Computed properties of HfZrCr2Mo2 (Imm2)

HfZrCr2Mo2 was derived from HfZrCr4 (F-43m) by replacing 50% of the Cr by Mo in an ordered pattern.

How was it computed?
The geometry is from r2SCAN (our DFT code, 500 eV cutoff) under symmetry constraints. Values from the hybrid HSE06 (our DFT code) and PBEsol (our DFT code) follow a separate relaxation.

Computing times, on virtual CPUs of a shared AMD EPYC server
Method | k-points | One run
r2SCAN (our DFT code) | 10×10×10 | 3.1 min on 1 CPU
r2SCAN (VASP) | 10×10×10 | not given
PBEsol (our DFT code) | 10×10×10 | 2 min on 1 CPU
r2SCAN (our DFT code, second run) | 10×10×10 | 1.9 min on 1 CPU
HSE06 (our DFT code) | 8×8×8 | 77 s on 8 CPUs
HSE03 (our DFT code) | 8×8×8 | 79 s on 8 CPUs
One run is the wall time to compute the 6-atom cell from scratch, at fixed geometry with those k-points, plus any analysis of its bands, orbitals and charges, which differs between methods.

The properties listed below are for a state with no moment on Cr. HSE06 tends to make a metal's bands too wide and its moments too large, so a GGA is often nearer to measurement. The density of states is a broadened average over interpolated bands, and can be 20% or more from the value at the Fermi level itself.

Where are the atoms?
The crystal is orthorhombic, Imm2 (No. 44), with a = 5.150 Å, b = 5.259 Å, c = 7.294 Å. Its sites are Cr 4c (0.250, 0, 0.375); Mo 4d (0, 0.250, 0.625); Zr 2b (0, 1/2, 0.248); Hf 2a (0, 0, 0.002).

What does the calculation predict?
Formation energy (eV/atom): r2SCAN gives 0.012, HSE06 gives 0.311, PBEsol gives −0.088
Volume per atom (Å³): r2SCAN gives 16.47, HSE06 gives 16.28, PBEsol gives 16.09
Bulk modulus (GPa): HSE06 gives 205, PBEsol gives 202
Density of states within 0.4 eV of E_F (states/eV per atom): r2SCAN gives 0.65, HSE06 gives 0.48, PBEsol gives 0.72
Shear modulus (GPa): HSE06 gives 65, PBEsol gives 65
Debye temperature from elasticity (K): HSE06 gives 343, PBEsol gives 342

It has no band gap in r2SCAN, and the states at the Fermi level are mainly Cr d and Mo d. It has none in HSE06 or HSE03 either.

What is known of its stability?
At 0 K, r2SCAN finds no imaginary vibration at the zone centre. Its r2SCAN energy of mixing from HfZrCr4 and HfZrMo4 in the F-43m structure is +21 meV/atom.